Relaxed structures: ZnGeO3

Films of ZnGeO3 with (11-20) faces were cut to different thicknesses. Each has the bulk's composition, and bare surfaces. Indices refer to the conventional cell of the ordered crystal (R3c). The in-plane lattice was held at the bulk's, and all atoms relaxed.

The (11-20) surface of ZnGeO3 (R3c), 5.0 Å film, relaxed in PBEsol (Quantum ESPRESSO):
20
Lattice="7.2635 -0.0001 0 -0.2935 5.2306 0 0 0 17.5246" pbc="T T F"
O 0.105 0.947 6.562
O 3.846 4.306 6.767
O 1.613 3.068 7.027
Zn 5.638 0.135 7.077
Zn 1.428 5.073 7.15
O 5.249 2.124 7.57
Ge -0.085 2.389 7.648
Ge 3.42 2.873 7.726
O 2.955 1.098 8.195
O 7.007 4.195 8.211
O 7.154 1.58 9.314
O 2.809 3.713 9.329
Ge 3.567 0.258 9.799
Ge -0.232 5.004 9.877
O 5.103 4.739 9.955
Zn 1.575 2.458 10.375
Zn 5.491 2.75 10.448
O 1.76 0.452 10.497
O 3.993 1.69 10.758
O -0.042 3.562 10.962

The (11-20) surface of ZnGeO3 (R3c), 7.5 Å film, relaxed in PBEsol (Quantum ESPRESSO):
30
Lattice="7.2635 -0.0001 0 -0.2935 5.2306 0 0 0 20.0402" pbc="T T F"
O 3.951 4.193 6.441
O 7.185 0.919 6.607
O 1.477 3.183 6.656
Zn 1.311 5.199 6.99
Zn 5.282 0.333 7.275
Ge 3.213 2.934 7.365
O 3.051 1.177 7.649
Ge -0.001 2.435 7.567
O 5.433 2.373 7.842
O 0.157 4.139 8.393
O 2.909 3.572 9.096
O 0.303 1.58 9.291
O 5.414 0.008 9.391
Zn 5.504 2.264 9.8
Ge -0.238 5 9.873
Zn 1.872 2.264 10.24
Ge 3.394 5 10.168
O 1.782 0.008 10.649
O 3.935 1.58 10.75
O 6.541 3.572 10.944
O 3.789 4.139 11.647
O 1.802 2.373 12.198
O 6.682 1.177 12.392
Ge 3.631 2.435 12.473
Ge 6.845 2.934 12.675
Zn 1.65 0.333 12.766
Zn 4.942 5.199 13.05
O 3.553 0.919 13.433
O 5.108 3.183 13.384
O 0.319 4.193 13.6

The (11-20) surface of ZnGeO3 (R3c), 10.1 Å film, relaxed in PBEsol (Quantum ESPRESSO):
40
Lattice="7.2635 -0.0001 0 -0.2935 5.2306 0 0 0 22.5558" pbc="T T F"
O 3.973 4.218 6.41
O 7.143 1.014 6.571
O 1.457 3.28 6.719
Zn 1.516 0.04 7.068
Zn 5.312 0.358 7.233
Ge 3.236 2.969 7.344
Ge -0.035 2.516 7.584
O 3.008 1.222 7.664
O 5.39 2.402 7.88
O 0.102 4.219 8.488
O 2.971 3.569 9.095
O 0.323 1.612 9.197
O 5.355 0.004 9.356
Zn 5.537 2.263 9.834
Ge 6.951 5.093 10.01
Zn 1.923 2.215 10.053
Ge 3.426 4.998 10.126
O 1.88 0.079 10.578
O 3.924 1.584 10.804
O 6.521 3.53 11.013
O 6.667 0.914 11.543
O 3.777 4.199 11.752
O 1.733 2.694 11.977
Ge 3.573 2.383 12.43
Ge 7.098 2.477 12.546
Zn 1.776 4.83 12.503
Zn 5.391 4.878 12.722
O 5.208 2.619 13.2
O 0.177 4.227 13.359
O 3.117 0.954 13.461
O 0.249 1.603 14.067
O 5.243 5.017 14.676
O 2.861 3.837 14.892
Ge -0.182 5.131 14.972
Ge 3.383 0.354 15.212
Zn 5.166 2.974 15.323
Zn 1.369 2.656 15.488
O 1.604 0.665 15.837
O 6.996 3.629 15.984
O 4.12 1.603 16.146
